Relaxed structures: Nb5CN4

Hydrostatic pressure was applied to Nb5CN4. The atoms and the lattice relaxed at each pressure.

Nb5CN4 (R-3m), unstable to distortion according to a learned potential, relaxed in r2SCAN (VASP):
{"group": "R-3m", "cell": {"a": 3.136, "c": 38.267}, "sites": [["C", "3b", 0, 0, 0.5], ["N", "6c", 0, 0, 0.0988], ["N", "6c", 0, 0, 0.301], ["Nb", "3a", 0, 0, 0], ["Nb", "6c", 0, 0, 0.1982], ["Nb", "6c", 0, 0, 0.3982]]}

Nb5CN4 (R-3m), unstable to distortion according to a learned potential, relaxed in PBEsol (Quantum ESPRESSO):
{"group": "R-3m", "cell": {"a": 3.11, "c": 38.004}, "sites": [["C", "3b", 0, 0, 0.5], ["N", "6c", 0, 0, 0.099], ["N", "6c", 0, 0, 0.3008], ["Nb", "3a", 0, 0, 0], ["Nb", "6c", 0, 0, 0.1989], ["Nb", "6c", 0, 0, 0.3987]]}

Nb5CN4 (R-3m), unstable to distortion according to a learned potential, relaxed in LDA (SIESTA):
{"group": "R-3m", "cell": {"a": 3.102, "c": 37.91}, "sites": [["C", "3b", 0, 0, 0.5], ["N", "6c", 0, 0, 0.099], ["N", "6c", 0, 0, 0.3008], ["Nb", "3a", 0, 0, 0], ["Nb", "6c", 0, 0, 0.199], ["Nb", "6c", 0, 0, 0.3987]]}

Nb5CN4 (R-3m), at 3 GPa, relaxed in r2SCAN (VASP):
{"group": "R-3m", "cell": {"a": 3.127, "c": 38.146}, "sites": [["C", "3b", 0, 0, 0.5], ["N", "6c", 0, 0, 0.0988], ["N", "6c", 0, 0, 0.301], ["Nb", "3a", 0, 0, 0], ["Nb", "6c", 0, 0, 0.1983], ["Nb", "6c", 0, 0, 0.3982]]}

Nb5CN4 (R-3m), at 3 GPa, relaxed in PBEsol (Quantum ESPRESSO):
{"group": "R-3m", "cell": {"a": 3.101, "c": 37.89}, "sites": [["C", "3b", 0, 0, 0.5], ["N", "6c", 0, 0, 0.099], ["N", "6c", 0, 0, 0.3008], ["Nb", "3a", 0, 0, 0], ["Nb", "6c", 0, 0, 0.199], ["Nb", "6c", 0, 0, 0.3987]]}

Nb5CN4 (R-3m), at 3 GPa, relaxed in LDA (SIESTA):
{"group": "R-3m", "cell": {"a": 3.093, "c": 37.801}, "sites": [["C", "3b", 0, 0, 0.5], ["N", "6c", 0, 0, 0.099], ["N", "6c", 0, 0, 0.3008], ["Nb", "3a", 0, 0, 0], ["Nb", "6c", 0, 0, 0.1991], ["Nb", "6c", 0, 0, 0.3988]]}

Nb5CN4 (R-3m), at 6 GPa, relaxed in r2SCAN (VASP):
{"group": "R-3m", "cell": {"a": 3.117, "c": 38.031}, "sites": [["C", "3b", 0, 0, 0.5], ["N", "6c", 0, 0, 0.0989], ["N", "6c", 0, 0, 0.301], ["Nb", "3a", 0, 0, 0], ["Nb", "6c", 0, 0, 0.1984], ["Nb", "6c", 0, 0, 0.3983]]}

Nb5CN4 (R-3m), at 6 GPa, relaxed in PBEsol (Quantum ESPRESSO):
{"group": "R-3m", "cell": {"a": 3.091, "c": 37.784}, "sites": [["C", "3b", 0, 0, 0.5], ["N", "6c", 0, 0, 0.099], ["N", "6c", 0, 0, 0.3008], ["Nb", "3a", 0, 0, 0], ["Nb", "6c", 0, 0, 0.1991], ["Nb", "6c", 0, 0, 0.3988]]}

Nb5CN4 (R-3m), at 6 GPa, relaxed in LDA (SIESTA):
{"group": "R-3m", "cell": {"a": 3.085, "c": 37.7}, "sites": [["C", "3b", 0, 0, 0.5], ["N", "6c", 0, 0, 0.099], ["N", "6c", 0, 0, 0.3007], ["Nb", "3a", 0, 0, 0], ["Nb", "6c", 0, 0, 0.1991], ["Nb", "6c", 0, 0, 0.3988]]}

Nb5CN4 (R-3m), at 9 GPa, relaxed in r2SCAN (VASP):
{"group": "R-3m", "cell": {"a": 3.108, "c": 37.921}, "sites": [["C", "3b", 0, 0, 0.5], ["N", "6c", 0, 0, 0.0989], ["N", "6c", 0, 0, 0.3009], ["Nb", "3a", 0, 0, 0], ["Nb", "6c", 0, 0, 0.1984], ["Nb", "6c", 0, 0, 0.3983]]}

Nb5CN4 (R-3m), at 9 GPa, relaxed in PBEsol (Quantum ESPRESSO):
{"group": "R-3m", "cell": {"a": 3.083, "c": 37.683}, "sites": [["C", "3b", 0, 0, 0.5], ["N", "6c", 0, 0, 0.099], ["N", "6c", 0, 0, 0.3008], ["Nb", "3a", 0, 0, 0], ["Nb", "6c", 0, 0, 0.1991], ["Nb", "6c", 0, 0, 0.3988]]}

Nb5CN4 (R-3m), at 9 GPa, relaxed in LDA (SIESTA):
{"group": "R-3m", "cell": {"a": 3.076, "c": 37.604}, "sites": [["C", "3b", 0, 0, 0.5], ["N", "6c", 0, 0, 0.099], ["N", "6c", 0, 0, 0.3007], ["Nb", "3a", 0, 0, 0], ["Nb", "6c", 0, 0, 0.1992], ["Nb", "6c", 0, 0, 0.3988]]}
